Relaxed structures: NbPtCu

Films of NbPtCu with (11-20) faces were cut to different thicknesses. Each has the bulk's composition, and bare surfaces. The in-plane lattice was held at the bulk's, and all atoms relaxed.

The (11-20) surface of NbPtCu (P-6m2), 4.3 Å film, relaxed in r2SCAN:
6
Lattice="7.5251 0 0 0 2.7218 0 0 0 15.1597" pbc="T T F"
Pt 1.499 1.361 6.233
Cu 6.044 1.361 6.182
Nb 3.744 0 7.146
Nb 7.507 0 8.014
Pt 5.262 1.361 8.927
Cu 2.281 1.361 8.978

The (11-20) surface of NbPtCu (P-6m2), 4.3 Å film, relaxed in PBEsol:
6
Lattice="7.4814 0 0 0 2.7056 0 0 0 15.1597" pbc="T T F"
Cu 6.04 1.353 6.207
Pt 1.464 1.353 6.263
Nb 3.718 0 7.105
Nb 7.459 0 8.055
Pt 5.205 1.353 8.897
Cu 2.299 1.353 8.953

The (11-20) surface of NbPtCu (P-6m2), 6.5 Å film, relaxed in r2SCAN:
9
Lattice="7.5251 0 0 0 2.7218 0 0 0 17.3194" pbc="T T F"
Cu 6.172 1.361 6.279
Pt 1.24 1.361 6.511
Nb 3.723 0 6.719
Nb 0.096 0 8.66
Cu 2.548 1.361 8.66
Pt 5.187 1.361 8.66
Nb 3.723 0 10.6
Pt 1.24 1.361 10.809
Cu 6.172 1.361 11.04

The (11-20) surface of NbPtCu (P-6m2), 6.5 Å film, relaxed in PBEsol:
9
Lattice="7.4814 0 0 0 2.7056 0 0 0 17.3194" pbc="T T F"
Cu 6.147 1.353 6.314
Pt 1.24 1.353 6.521
Nb 3.698 0 6.722
Nb 0.084 0 8.66
Cu 2.529 1.353 8.66
Pt 5.141 1.353 8.66
Nb 3.698 0 10.597
Pt 1.24 1.353 10.798
Cu 6.147 1.353 11.005

The (11-20) surface of NbPtCu (P-6m2), 8.6 Å film, relaxed in r2SCAN:
12
Lattice="7.5251 0 0 0 2.7218 0 0 0 19.4791" pbc="T T F"
Cu 6.18 1.361 6.299
Pt 1.238 1.361 6.534
Nb 3.721 0 6.676
Nb 0.031 0 8.638
Pt 5.09 1.361 8.634
Cu 2.553 1.361 8.692
Nb 3.793 0 10.841
Pt 1.327 1.361 10.845
Cu 6.316 1.361 10.788
Nb 7.483 0 12.803
Pt 5.001 1.361 12.945
Cu 2.418 1.361 13.18

The (11-20) surface of NbPtCu (P-6m2), 8.6 Å film, relaxed in PBEsol:
12
Lattice="7.4814 0 0 0 2.7056 0 0 0 19.4791" pbc="T T F"
Cu 6.156 1.353 6.34
Pt 1.242 1.353 6.542
Nb 3.698 0 6.694
Nb 0.025 0 8.637
Pt 5.05 1.353 8.646
Cu 2.533 1.353 8.696
Nb 3.766 0 10.842
Pt 1.309 1.353 10.833
Cu 6.274 1.353 10.783
Nb 7.438 0 12.785
Pt 4.983 1.353 12.937
Cu 2.415 1.353 13.139

The (11-20) surface of NbPtCu (P-6m2), 10.8 Å film, relaxed in r2SCAN:
15
Lattice="7.5251 0 0 0 2.7218 0 0 0 21.6388" pbc="T T F"
Cu 6.165 1.361 6.289
Pt 1.233 1.361 6.522
Nb 3.713 0 6.673
Nb 0.024 0 8.635
Pt 5.082 1.361 8.631
Cu 2.543 1.361 8.689
Nb 3.81 0 10.819
Pt 1.275 1.361 10.819
Cu 6.306 1.361 10.819
Cu 2.543 1.361 12.95
Nb 0.024 0 13.003
Pt 5.082 1.361 13.008
Nb 3.713 0 14.965
Pt 1.233 1.361 15.117
Cu 6.165 1.361 15.35

The (11-20) surface of NbPtCu (P-6m2), 10.8 Å film, relaxed in PBEsol:
15
Lattice="7.4814 0 0 0 2.7056 0 0 0 21.6388" pbc="T T F"
Cu 6.141 1.353 6.333
Pt 1.235 1.353 6.541
Nb 3.69 0 6.7
Nb 0.022 0 8.649
Pt 5.047 1.353 8.646
Cu 2.525 1.353 8.7
Nb 3.782 0 10.819
Pt 1.262 1.353 10.819
Cu 6.265 1.353 10.819
Cu 2.525 1.353 12.939
Nb 0.022 0 12.99
Pt 5.047 1.353 12.993
Nb 3.69 0 14.939
Pt 1.235 1.353 15.098
Cu 6.141 1.353 15.306
